Tetragonal Ag6Cr2O8BrCl from first principles

Ag6Cr2O8BrCl was built from Ag3CrO4Cl (P4/nmm) by replacing 50% of the Cl by Br in an ordered pattern.

Method
VASP relaxed the cell in LDA, with PBE PAW potentials (O, Cl, Cr_pv, Br, Ag), a 520 eV cutoff, Gaussian smearing of 0.02 eV. A copy was also relaxed with local-orbital PBEsol+U (SIESTA; U = 3 eV on Cr 3d) and the machine-learned potential PET-MAD-S 1.6.

Computing times, on virtual CPUs of a shared server
Method | k-points | One run
LDA (VASP) | 3×3×4 | not given
PBEsol+U (SIESTA) | 3×3×4 | 94 s on 4 CPUs
r2SCAN+rVV10 (VASP) | 3×3×4 | not given
PET-MAD-S 1.6 | n/a | under 1 s on 1 CPU
One run is the wall time to compute the 18-atom cell from scratch, at fixed geometry with those k-points, plus any analysis of its bands, orbitals and charges, which differs between methods.

The properties listed below are for a state with no moment on Cr. The formation energy's elemental references include the Br2 molecule.

Structure
The crystal is tetragonal (P4mm). Its primitive cell in POSCAR format:
Ag6Cr2O8BrCl
1.0
7.1622 0 0
0 7.1622 0
0 0 5.2085
O Br Cl Cr Ag
8 1 1 2 6
Direct
0.5 0.3141 0.1936
0.1859 0 0.1936
0.5 0.6859 0.1936
0.8141 0 0.1936
0.6842 0.5 0.8075
0 0.1842 0.8075
0 0.8158 0.8075
0.3158 0.5 0.8075
0 0.5 0.3449
0.5 0 0.6478
0.5 0.5 0.0016
0 0 0.0016
0.5 0 0.1211
0.7462 0.2462 0.5041
0.7462 0.7538 0.5041
0 0.5 0.8622
0.2538 0.7538 0.5041
0.2538 0.2462 0.5041

Cr has 4 O at 1.66 to 1.67 Å.

Stability
At 0 K, LDA finds it unstable, with imaginary vibration at the zone centre (down to 86i cm⁻¹).

Properties
Method | Band gap (eV) | Formation energy (eV/atom) | Volume per atom (Å³) | Bulk modulus (GPa)
LDA | 0.68 | −1.093 | 14.84 | n/a
PBEsol+U | 1.15 | n/a | 15.84 | n/a
PET-MAD-S 1.6 | n/a | n/a | 16.20 | 60

In LDA the gap is indirect.